SnSiNP (P3m1)

SnSiNP was modelled from PbSiNBi (P3m1; itself made from GaN by substitution) by replacing Bi by As, then replacing Pb by Sn, then replacing As by P.

We optimised the atoms and lattice with plane-wave rev-vdW-DF2 in VASP, keeping the symmetry. We then ran the hybrid PBE0@PBE (GPAW) and r2SCAN+rVV10 (VASP) on the result.

Computing times, on virtual CPUs of a shared server
Method | k-points | One run
rev-vdW-DF2 (VASP) | 13×13×5 | not given
r2SCAN+rVV10 (VASP) | 13×13×5 | not given
PBE0@PBE (GPAW) | 7×7×3 | 5.1 min on 2 CPUs
One run is the wall time to compute the 4-atom cell from scratch, at fixed geometry with those k-points, plus any analysis of its bands, orbitals and charges, which differs between methods.

A machine-learned potential finds that this structure, once disturbed, distorts and gains at least 20 meV per atom. The PBE0@PBE k-mesh misses a band edge, which was reached by a step of 0.59 eV along the rev-vdW-DF2 bands. The formation energy's elemental references include orthorhombic P.

data_SnSiNP
_symmetry_space_group_name_H-M 'P3m1'
_symmetry_Int_Tables_number 156
_cell_length_a 3.469
_cell_length_b 3.469
_cell_length_c 7.92
_cell_angle_alpha 90
_cell_angle_beta 90
_cell_angle_gamma 120
loop_
_atom_site_label
_atom_site_fract_x
_atom_site_fract_y
_atom_site_fract_z
N1 0.3333 0.6667 0.7958
Si1 0.3333 0.6667 0.5737
Sn1 0 0 0.9366
P1 0 0 0.4439

Si has 1 N at 1.76 and 3 P at 2.25 Å; Sn has 3 N at 2.29 Å.

Band gap (eV): rev-vdW-DF2 gives 0.64, PBE0@PBE gives 1.78, r2SCAN+rVV10 gives 0.78
Formation energy (eV/atom): rev-vdW-DF2 gives −0.184
Volume per atom (Å³): rev-vdW-DF2 gives 20.64
Harmonic-mean electron mass (m_e): rev-vdW-DF2 gives 0.415, r2SCAN+rVV10 gives 0.402
Harmonic-mean hole mass (m_e): rev-vdW-DF2 gives 0.47, r2SCAN+rVV10 gives 0.44

In rev-vdW-DF2 the gap is indirect.